Relaxed structures: Al2SbBi

In Al2SbBi, every Al atom was replaced by Ga, In or Tl. Each began in the structure of Al2SbBi, and the atoms and the lattice relaxed within its symmetry.

Al2SbBi (I-42d), relaxed in mBEEF (VASP):
{"group": "I-42d", "cell": {"a": 6.265, "c": 12.519}, "sites": [["Al", "8d", 0.2409, 0.75, 0.625], ["Bi", "4a", 0, 0, 0], ["Sb", "4b", 0, 0, 0.5]]}

Al2SbBi (I-42d), relaxed in revPBE0 (our DFT code):
{"group": "I-42d", "cell": {"a": 6.283, "c": 12.56}, "sites": [["Al", "8d", 0.2412, 0.75, 0.625], ["Bi", "4a", 0, 0, 0], ["Sb", "4b", 0, 0, 0.5]]}

Ga2SbBi (I-42d), relaxed in r2SCAN+rVV10 (our DFT code):
{"group": "I-42d", "cell": {"a": 6.211, "c": 12.408}, "sites": [["Bi", "4a", 0, 0, 0], ["Ga", "8d", 0.2396, 0.75, 0.625], ["Sb", "4b", 0, 0, 0.5]]}

In2SbBi (I-42d), relaxed in HSE06 (our DFT code):
{"group": "I-42d", "cell": {"a": 6.647, "c": 13.283}, "sites": [["Bi", "4a", 0, 0, 0], ["In", "8d", 0.2413, 0.75, 0.625], ["Sb", "4b", 0, 0, 0.5]]}

In2SbBi (I-42d), relaxed in revPBE0 (VASP) (doubtful: the run may have ended in a false, metastable or unconverged electronic or spin state):
{"group": "I-42d", "cell": {"a": 6.692, "c": 13.299}, "sites": [["Bi", "4a", 0, 0, 0], ["In", "8d", 0.2411, 0.75, 0.625], ["Sb", "4b", 0, 0, 0.5]]}

Tl2SbBi (I-42d), relaxed in mBEEF (VASP):
{"group": "I-42d", "cell": {"a": 6.761, "c": 13.499}, "sites": [["Bi", "4a", 0, 0, 0], ["Sb", "4b", 0, 0, 0.5], ["Tl", "8d", 0.2404, 0.75, 0.625]]}

Tl2SbBi (I-42d), relaxed in r2SCAN+rVV10 (our DFT code):
{"group": "I-42d", "cell": {"a": 6.752, "c": 13.492}, "sites": [["Bi", "4a", 0, 0, 0], ["Sb", "4b", 0, 0, 0.5], ["Tl", "8d", 0.241, 0.75, 0.625]]}

Tl2SbBi (I-42d), relaxed in HSE06 (our DFT code):
{"group": "I-42d", "cell": {"a": 6.782, "c": 13.545}, "sites": [["Bi", "4a", 0, 0, 0], ["Sb", "4b", 0, 0, 0.5], ["Tl", "8d", 0.2411, 0.75, 0.625]]}

Tl2SbBi (I-42d), relaxed in LDA (CP2K):
{"group": "I-42d", "cell": {"a": 6.687, "c": 13.357}, "sites": [["Bi", "4a", 0, 0, 0], ["Sb", "4b", 0, 0, 0.5], ["Tl", "8d", 0.2413, 0.75, 0.625]]}

Ga2SbBi (I-42d), held on the lattice of Al2SbBi, relaxed in r2SCAN (our DFT code):
{"group": "I-42d", "cell": {"a": 6.27, "c": 12.532}, "sites": [["Bi", "4a", 0, 0, 0], ["Ga", "8d", 0.2396, 0.75, 0.625], ["Sb", "4b", 0, 0, 0.5]]}

Ga2SbBi (I-42d), held on the lattice of Al2SbBi, relaxed in PBEsol (our DFT code):
{"group": "I-42d", "cell": {"a": 6.252, "c": 12.494}, "sites": [["Bi", "4a", 0, 0, 0], ["Ga", "8d", 0.2394, 0.75, 0.625], ["Sb", "4b", 0, 0, 0.5]]}

Ga2SbBi (I-42d), held on the lattice of Al2SbBi, relaxed in r2SCAN+rVV10 (our DFT code):
{"group": "I-42d", "cell": {"a": 6.248, "c": 12.487}, "sites": [["Bi", "4a", 0, 0, 0], ["Ga", "8d", 0.2396, 0.75, 0.625], ["Sb", "4b", 0, 0, 0.5]]}

Ga2SbBi (I-42d), held on the lattice of Al2SbBi, relaxed in HSE06 (our DFT code):
{"group": "I-42d", "cell": {"a": 6.259, "c": 12.51}, "sites": [["Bi", "4a", 0, 0, 0], ["Ga", "8d", 0.2401, 0.75, 0.625], ["Sb", "4b", 0, 0, 0.5]]}
